Computed properties of Ga4AlPAs4 (Cm)

The starting structure is that of GaAs (F-43m), with 1/5 of the As replaced by P and 1/5 of the Ga replaced by Al in one ordered arrangement.

How was it computed?
We optimised the atoms and lattice with plane-wave PBEsol in our DFT code, keeping the symmetry. We then ran the hybrid HSE06@PBE (GPAW) on the result. For comparison we relaxed it with the machine-learned potential PET-OMat-S+D3(BJ).

Computing times, on virtual CPUs of a shared Intel Xeon (Granite Rapids) server
Method | k-points | One run
PBEsol (our DFT code) | 7×7×7 | 4.4 min on 2 CPUs
r2SCAN (our DFT code) | 7×7×7 | 4.1 min on 2 CPUs
HSE06@PBE (GPAW) | 4×4×4 | not given
PET-OMat-S+D3(BJ) | n/a | under 1 s on 1 CPU
One run is the wall time to compute the 10-atom cell from scratch, at fixed geometry with those k-points, plus any analysis of its bands, orbitals and charges, which differs between methods.

The formation energy's elemental references include orthorhombic P.

What does the calculation predict?
Property | Method and value
Band gap (eV) | PBEsol gives 0.94, HSE06@PBE gives 1.81
Formation energy (eV/atom) | PBEsol gives −0.354, PET-OMat-S+D3(BJ) gives −0.333
Volume per atom (Å³) | PBEsol gives 22.16, PET-OMat-S+D3(BJ) gives 22.32
Bulk modulus (GPa) | PET-OMat-S+D3(BJ) gives 70

In PBEsol the gap is direct; the valence edge is mainly As p; the conduction edge is mainly Ga s and As s.

What is known of its stability?
At 0 K, PET-OMat-S+D3(BJ) finds no imaginary vibration in a supercell of 40 atoms.

Where are the atoms?
data_Ga4AlPAs4
_symmetry_space_group_name_H-M 'Cm'
_symmetry_Int_Tables_number 8
_cell_length_a 13.171
_cell_length_b 3.973
_cell_length_c 9.73
_cell_angle_alpha 90
_cell_angle_beta 119.51
_cell_angle_gamma 90
loop_
_atom_site_label
_atom_site_fract_x
_atom_site_fract_y
_atom_site_fract_z
Al1 0.9986 0 0.0007
P1 0.6005 0 0.6508
Ga1 0.7992 0 0.1986
Ga2 0.6014 0 0.4086
Ga3 0.4054 0 0.6004
Ga4 0.1953 0 0.7917
As1 0.8013 0 0.4512
As2 0.3982 0 0.8475
As3 0.1985 0 0.0457
As4 0.0016 0 0.2548